LaPd7As2 (I4/mmm)

The starting structure is a calculated one from the Alexandria database (agm005871493).

Structure relaxed by r2SCAN in our DFT code. Also run on that structure: the hybrid HSE06 (our DFT code). Relaxed separately: PBEsol (our DFT code) and the machine-learned potential MACE-MPA-0.

Computing times, on virtual CPUs of a shared Intel Xeon server
Method | k-points | One run
r2SCAN (our DFT code) | 7×7×7 | 2 min on 1 CPU
r2SCAN (VASP) | 7×7×7 | not given
PBEsol (our DFT code) | 7×7×7 | 79 s on 1 CPU
HSE06 (our DFT code) | 7×7×7 | 77 s on 12 CPUs
HISS (our DFT code) | 7×7×7 | 96 s on 12 CPUs
MACE-MPA-0 | n/a | under 1 s on 1 CPU
One run is the wall time to compute the 10-atom cell from scratch, at fixed geometry with those k-points, plus any analysis of its bands, orbitals and charges, which differs between methods.

HSE06 tends to make a metal's bands too wide and its moments too large, so a GGA is often nearer to measurement. The density of states is a broadened average over interpolated bands, and can be 20% or more from the value at the Fermi level itself.

data_LaPd7As2
_symmetry_space_group_name_H-M 'I4/mmm'
_symmetry_Int_Tables_number 139
_cell_length_a 4.17
_cell_length_b 4.17
_cell_length_c 20.233
_cell_angle_alpha 90
_cell_angle_beta 90
_cell_angle_gamma 90
loop_
_atom_site_label
_atom_site_fract_x
_atom_site_fract_y
_atom_site_fract_z
As1 0 0 0.3233
Pd1 0 0 0.5
Pd2 0 0.5 0.25
Pd3 0 0.5 0.1074
La1 0 0 0

Formation energy (eV/atom): r2SCAN gives −0.561, PBEsol gives −0.528, MACE-MPA-0 gives −0.538
Volume per atom (Å³): r2SCAN gives 17.60, PBEsol gives 17.09, MACE-MPA-0 gives 17.99
Bulk modulus (GPa): PBEsol gives 144, MACE-MPA-0 gives 112
Density of states at E_F (states/eV per atom): r2SCAN gives 0.42, HSE06 gives 0.35, PBEsol gives 0.46
Shear modulus (GPa): PBEsol gives 36, MACE-MPA-0 gives 30
Debye temperature from elasticity (K): PBEsol gives 248, MACE-MPA-0 gives 229
Highest phonon at Γ (cm⁻¹): PBEsol gives 217, MACE-MPA-0 gives 184

It has no band gap in r2SCAN. It has none in HSE06 or HISS either.

At 0 K, PBEsol finds no imaginary vibration at the zone centre.